Relaxed structures: TiCo2Al2

In TiCo2Al2, one Co atom in 14 (next to 6 Al and 6 Co) was replaced by Mn, Ga or Au. All runs used one cell of 35 atoms, in which the atoms and the lattice relaxed.

Mn substituting for Co (next to 6 Al and 6 Co) in TiCo2Al2 (R3m), 1 in 14, spin-polarized, relaxed in PBEsol:
{"group": "R3", "cell": {"a": 7.244, "c": 30.239}, "sites": [["Al", "3a", 0, 0, 0.4487], ["Al", "3a", 0, 0, 0.6598], ["Al", "9b", 0.047, 0.2382, 0.3251], ["Al", "9b", 0.0486, 0.2427, 0.1202], ["Al", "9b", 0.1388, 0.714, 0.6555], ["Al", "9b", 0.1415, 0.7134, 0.4488], ["Co", "3a", 0, 0, 0.2619], ["Co", "9b", 0.0438, 0.2354, 0.9255], ["Co", "9b", 0.0534, 0.2488, 0.7207], ["Co", "9b", 0.1427, 0.7222, 0.054], ["Co", "9b", 0.1529, 0.7218, 0.2604], ["Mn", "3a", 0, 0, 0.0548], ["Ti", "3a", 0, 0, 0.8591], ["Ti", "9b", 0.0548, 0.2387, 0.529], ["Ti", "9b", 0.1411, 0.715, 0.866]]}

Ga substituting for Co (next to 6 Al and 6 Co) in TiCo2Al2 (R3m), 1 in 14, spin-polarized, relaxed in PBEsol:
{"group": "R3", "cell": {"a": 7.251, "c": 30.379}, "sites": [["Al", "3a", 0, 0, 0.4831], ["Al", "3a", 0, 0, 0.6943], ["Al", "9b", 0.0448, 0.8077, 0.3604], ["Al", "9b", 0.0507, 0.8012, 0.1561], ["Al", "9b", 0.1344, 0.4175, 0.6876], ["Al", "9b", 0.1405, 0.4298, 0.4842], ["Co", "3a", 0, 0, 0.8806], ["Co", "9b", 0.0537, 0.8068, 0.7554], ["Co", "9b", 0.0637, 0.8257, 0.5496], ["Co", "9b", 0.1382, 0.4184, 0.0889], ["Co", "9b", 0.1472, 0.4319, 0.8842], ["Ga", "3a", 0, 0, 0.0882], ["Ti", "3a", 0, 0, 0.2841], ["Ti", "9b", 0.0489, 0.8112, 0.944], ["Ti", "9b", 0.1526, 0.4262, 0.2796]]}

Au substituting for Co (next to 6 Al and 6 Co) in TiCo2Al2 (R3m), 1 in 14, spin-polarized, relaxed in PBEsol:
{"group": "R3", "cell": {"a": 7.299, "c": 30.163}, "sites": [["Al", "3a", 0, 0, 0.772], ["Al", "3a", 0, 0, 0.9762], ["Al", "9b", 0.0431, 0.8054, 0.6452], ["Al", "9b", 0.051, 0.7996, 0.4397], ["Al", "9b", 0.1318, 0.4157, 0.9758], ["Al", "9b", 0.1392, 0.43, 0.7707], ["Au", "3a", 0, 0, 0.3743], ["Co", "3a", 0, 0, 0.1686], ["Co", "9b", 0.0415, 0.8156, 0.0407], ["Co", "9b", 0.0598, 0.8169, 0.8358], ["Co", "9b", 0.1456, 0.4397, 0.3747], ["Co", "9b", 0.1493, 0.431, 0.1688], ["Ti", "3a", 0, 0, 0.5668], ["Ti", "9b", 0.049, 0.8126, 0.2323], ["Ti", "9b", 0.146, 0.424, 0.5636]]}
